Trigonal RbKSeBr3Cl3 from first principles

This crystal was built from K2SeBr6 (Fm-3m) by making a 2 + 2 superlattice of Br and Cl (111) planes, then replacing 50% of the K by Rb in an ordered pattern.

Structure relaxed by r2SCAN+D3(BJ) in the program VASP. Also run on that structure: the hybrid HSEsol (VASP) and revPBE+D3 (GPAW). Relaxed separately: PBE+D3(BJ) (VASP).

Computing times, on virtual CPUs of a shared server
Method | k-points | One run
r2SCAN+D3(BJ) (VASP) | 3×3×3 | not given
r2SCAN+D3(BJ) (GPAW) | 3×3×3 | 25 min on 8 CPUs
PBE+D3(BJ) (VASP) | 3×3×3 | not given
revPBE+D3 (GPAW) | 3×3×3 | 6.3 min on 2 CPUs
r2SCAN+rVV10 (VASP) | 3×3×3 | not given
HSEsol (VASP) | 2×2×2 | not given
One run is the wall time to compute the 18-atom cell from scratch, at fixed geometry with those k-points, plus any analysis of its bands, orbitals and charges, which differs between methods.

The formation energy's elemental references include the Br2 molecule.

data_RbKSeBr3Cl3
_symmetry_space_group_name_H-M 'R3m'
_symmetry_Int_Tables_number 160
_cell_length_a 7.215
_cell_length_b 7.215
_cell_length_c 35.128
_cell_angle_alpha 90
_cell_angle_beta 90
_cell_angle_gamma 120
loop_
_atom_site_label
_atom_site_fract_x
_atom_site_fract_y
_atom_site_fract_z
Rb1 0 0 0.8785
Rb2 0 0 0.3695
K1 0 0 0.6207
K2 0 0 0.133
Se1 0 0 0.9977
Se2 0 0 0.5021
Cl1 0.3476 0.1738 0.291
Br1 0.0017 0.5008 0.1268
Cl2 0.1741 0.3481 0.2089
Br2 0.3325 0.1663 0.0394

Se has 3 Br at 2.54 and 3 Cl at 2.44 Å.

Band gap (eV): r2SCAN+D3(BJ) gives 2.23, HSEsol gives 2.68, PBE+D3(BJ) gives 1.92, revPBE+D3 gives 2.02
Formation energy (eV/atom): r2SCAN+D3(BJ) gives −1.289, PBE+D3(BJ) gives −1.215
Volume per atom (Å³): r2SCAN+D3(BJ) gives 29.33, PBE+D3(BJ) gives 29.80

In r2SCAN+D3(BJ) the gap is direct in this ordered cell; the valence edge is mainly Br p.